Relaxed structures: Ga4Te3S

In strained Ga4Te3S, one Ga atom in 16 (site 1 of 4) was replaced by Fe, Ge or Pb. All runs used one cell of 32 atoms, in which the atoms and the lattice normal to the strained plane relaxed.

Ga4Te3S (P3m1), under -2% of biaxial strain in the (0001) plane, relaxed in PBE+D3(BJ) (GPAW):
{"group": "P3m1", "cell": {"a": 3.895, "c": 16.598}, "sites": [["Ga", "1a", 0, 0, 0.1658], ["Ga", "1a", 0, 0, 0.3135], ["Ga", "1c", "2/3", "1/3", 0.681], ["Ga", "1c", "2/3", "1/3", 0.8278], ["S", "1c", "2/3", "1/3", 0.1084], ["Te", "1a", 0, 0, 0.5983], ["Te", "1a", 0, 0, 0.9098], ["Te", "1c", "2/3", "1/3", 0.3955]]}

Fe substituting for Ga (site 1 of 4) in Ga4Te3S (P3m1), under -2% of biaxial strain in the (0001) plane, 1 in 16, spin-polarized, relaxed in PBE+D3(BJ) (GPAW):
{"group": "P3m1", "cell": {"a": 7.789, "c": 16.461}, "sites": [["Fe", "1a", 0, 0, 0.1616], ["Ga", "1a", 0, 0, 0.3102], ["Ga", "1c", "2/3", "1/3", 0.6858], ["Ga", "1c", "2/3", "1/3", 0.8349], ["Ga", "3d", 0.0023, 0.5011, 0.1738], ["Ga", "3d", 0.006, 0.503, 0.3222], ["Ga", "3d", 0.1673, 0.3345, 0.8352], ["Ga", "3d", 0.1675, 0.3349, 0.6863], ["S", "1a", 0, 0, 0.8921], ["S", "3d", 0.5004, 0.0007, 0.8936], ["Te", "1a", 0, 0, 0.6049], ["Te", "1c", "2/3", "1/3", 0.0918], ["Te", "1c", "2/3", "1/3", 0.4009], ["Te", "3d", 0.1635, 0.327, 0.4036], ["Te", "3d", 0.1658, 0.3317, 0.0883], ["Te", "3d", 0.5, 0, 0.603]]}

Ge substituting for Ga (site 1 of 4) in Ga4Te3S (P3m1), under -2% of biaxial strain in the (0001) plane, 1 in 16, spin-polarized, relaxed in PBE+D3(BJ) (GPAW):
{"group": "P3m1", "cell": {"a": 7.789, "c": 16.492}, "sites": [["Ga", "1a", 0, 0, 0.3218], ["Ga", "1c", "2/3", "1/3", 0.6868], ["Ga", "1c", "2/3", "1/3", 0.836], ["Ga", "3d", 0.1663, 0.3325, 0.8362], ["Ga", "3d", 0.1663, 0.3325, 0.687], ["Ga", "3d", 0.5022, 0.0043, 0.3194], ["Ga", "3d", 0.5038, 0.0076, 0.1711], ["Ge", "1a", 0, 0, 0.1681], ["S", "1a", 0, 0, 0.8949], ["S", "3d", 0.5003, 0.0006, 0.8943], ["Te", "1a", 0, 0, 0.6033], ["Te", "1c", "2/3", "1/3", 0.0829], ["Te", "1c", "2/3", "1/3", 0.4054], ["Te", "3d", 0.0002, 0.5001, 0.6039], ["Te", "3d", 0.1675, 0.335, 0.4019], ["Te", "3d", 0.1687, 0.3375, 0.0865]]}

Pb substituting for Ga (site 1 of 4) in Ga4Te3S (P3m1), under -2% of biaxial strain in the (0001) plane, 1 in 16, spin-polarized, relaxed in PBE+D3(BJ) (GPAW):
{"group": "P3m1", "cell": {"a": 7.789, "c": 16.651}, "sites": [["Ga", "1a", 0, 0, 0.347], ["Ga", "1c", "2/3", "1/3", 0.6875], ["Ga", "1c", "2/3", "1/3", 0.835], ["Ga", "3d", 0.0016, 0.5008, 0.3159], ["Ga", "3d", 0.0048, 0.5024, 0.1677], ["Ga", "3d", 0.1662, 0.3325, 0.8344], ["Ga", "3d", 0.1664, 0.3329, 0.6865], ["Pb", "1a", 0, 0, 0.1817], ["S", "1a", 0, 0, 0.8926], ["S", "3d", 0.5004, 0.0008, 0.8921], ["Te", "1a", 0, 0, 0.6035], ["Te", "1c", "2/3", "1/3", 0.0884], ["Te", "1c", "2/3", "1/3", 0.3977], ["Te", "3d", 0.1719, 0.3439, 0.0801], ["Te", "3d", 0.1759, 0.3518, 0.4075], ["Te", "3d", 0.5006, 0.0012, 0.6046]]}
